Relaxed structures: Mo2SSe3

In Mo2SSe3, every Mo atom was replaced by Sn, W or Re. Each began in the structure of Mo2SSe3, and the atoms and the lattice relaxed within its symmetry.

Sn2SSe3 (P3m1), relaxed in r2SCAN+D3(BJ) (VASP):
{"group": "P3m1", "cell": {"a": 3.726, "c": 12.242}, "sites": [["S", "1c", "2/3", "1/3", 0.8779], ["Se", "1a", 0, 0, 0.1026], ["Se", "1a", 0, 0, 0.3818], ["Se", "1c", "2/3", "1/3", 0.6083], ["Sn", "1a", 0, 0, 0.7492], ["Sn", "1c", "2/3", "1/3", 0.2417]]}

Re2SSe3 (P3m1), unstable to distortion according to a learned potential, relaxed in r2SCAN+D3(BJ) (VASP):
{"group": "P3m1", "cell": {"a": 3.361, "c": 12.314}, "sites": [["Re", "1a", 0, 0, 0.7515], ["Re", "1c", "2/3", "1/3", 0.2412], ["S", "1c", "2/3", "1/3", 0.8645], ["Se", "1a", 0, 0, 0.1131], ["Se", "1a", 0, 0, 0.3699], ["Se", "1c", "2/3", "1/3", 0.6212]]}

Re2SSe3 (P3m1), unstable to distortion according to a learned potential, relaxed in rev-vdW-DF2 (VASP) (doubtful: it relaxed to a cell whose proportions differ from the given one's by over 8%):
{"group": "P3m1", "cell": {"a": 3.22, "c": 12.828}, "sites": [["Re", "1a", 0, 0, 0.7538], ["Re", "1c", "2/3", "1/3", 0.2409], ["S", "1c", "2/3", "1/3", 0.8693], ["Se", "1a", 0, 0, 0.1072], ["Se", "1a", 0, 0, 0.3768], ["Se", "1c", "2/3", "1/3", 0.6137]]}

Re2SSe3 (P3m1), unstable to distortion according to a learned potential, relaxed in LDA (Quantum ESPRESSO) (doubtful: it relaxed to a cell whose proportions differ from the given one's by over 8%):
{"group": "P3m1", "cell": {"a": 3.116, "c": 12.818}, "sites": [["Re", "1a", 0, 0, 0.7551], ["Re", "1c", "2/3", "1/3", 0.2402], ["S", "1c", "2/3", "1/3", 0.8723], ["Se", "1a", 0, 0, 0.1038], ["Se", "1a", 0, 0, 0.3773], ["Se", "1c", "2/3", "1/3", 0.6128]]}

Sn2SSe3 (P3m1), held on the lattice of Mo2SSe3, relaxed in r2SCAN+D3(BJ) (VASP):
{"group": "P3m1", "cell": {"a": 3.27, "c": 12.832}, "sites": [["S", "1c", "2/3", "1/3", 0.8809], ["Se", "1a", 0, 0, 0.0897], ["Se", "1a", 0, 0, 0.3942], ["Se", "1c", "2/3", "1/3", 0.6024], ["Sn", "1a", 0, 0, 0.7528], ["Sn", "1c", "2/3", "1/3", 0.2415]]}

Sn2SSe3 (P3m1), held on the lattice of Mo2SSe3, relaxed in rev-vdW-DF2 (VASP):
{"group": "P3m1", "cell": {"a": 3.267, "c": 12.843}, "sites": [["S", "1c", "2/3", "1/3", 0.8883], ["Se", "1a", 0, 0, 0.0789], ["Se", "1a", 0, 0, 0.4194], ["Se", "1c", "2/3", "1/3", 0.5793], ["Sn", "1a", 0, 0, 0.7558], ["Sn", "1c", "2/3", "1/3", 0.2399]]}
